Trigonal HfTi4Al2N7 from first principles

HfTi4Al2N7 was built from ZrTi4V2N7 (R3m; itself made from TiN by substitution) by replacing Zr by Hf, then replacing V by Al.

The DFT code relaxed the cell in PBE, with the DFT code's soft PAW datasets, plane waves to 420 eV, Gaussian smearing of 0.1 eV. A copy was also relaxed with the machine-learned potential MACE-MPA-0.

Computing times, on virtual CPUs of a shared Intel Xeon (Granite Rapids) server
Method | k-points | One run
PBE | 11×11×11 | 92 s on 4 CPUs
r2SCAN | 11×11×11 | 2.3 min on 2 CPUs
MACE-MPA-0 | n/a | under 1 s on 1 CPU
One run is the wall time to compute the 14-atom cell from scratch, at fixed geometry with those k-points, plus any analysis of its bands, orbitals and charges, which differs between methods.

The density of states is a broadened average over interpolated bands, and can be 20% or more from the value at the Fermi level itself.

Formation energy (eV/atom): PBE gives −1.499, MACE-MPA-0 gives −1.559
Volume per atom (Å³): PBE gives 9.63, MACE-MPA-0 gives 9.67
Bulk modulus (GPa): MACE-MPA-0 gives 235
Density of states within 0.4 eV of E_F (states/eV per atom): PBE gives 0.31

It has no band gap in PBE, and the states at the Fermi level are mainly Ti d.

At 0 K, MACE-MPA-0 finds no imaginary vibration in a supercell of 56 atoms.

The crystal is trigonal (R3m). Its primitive cell in POSCAR format:
HfTi4Al2N7
1.0
1.4993 -2.5969 0
1.4993 2.5969 0
-1.4993 0.8656 17.3116
N Ti Al Hf
7 4 2 1
Direct
0.2898 0.6449 0.9348
0.8617 0.9308 0.7925
0.4214 0.2107 0.6321
0.9915 0.4958 0.4873
0.5696 0.7848 0.3544
0.1477 0.0739 0.2216
0.718 0.359 0.077
0.0045 0.0022 0.0067
0.576 0.288 0.864
0.7093 0.8547 0.564
0.4299 0.7149 0.1448
0.2814 0.1407 0.4221
0.8578 0.4289 0.2866
0.1413 0.5707 0.712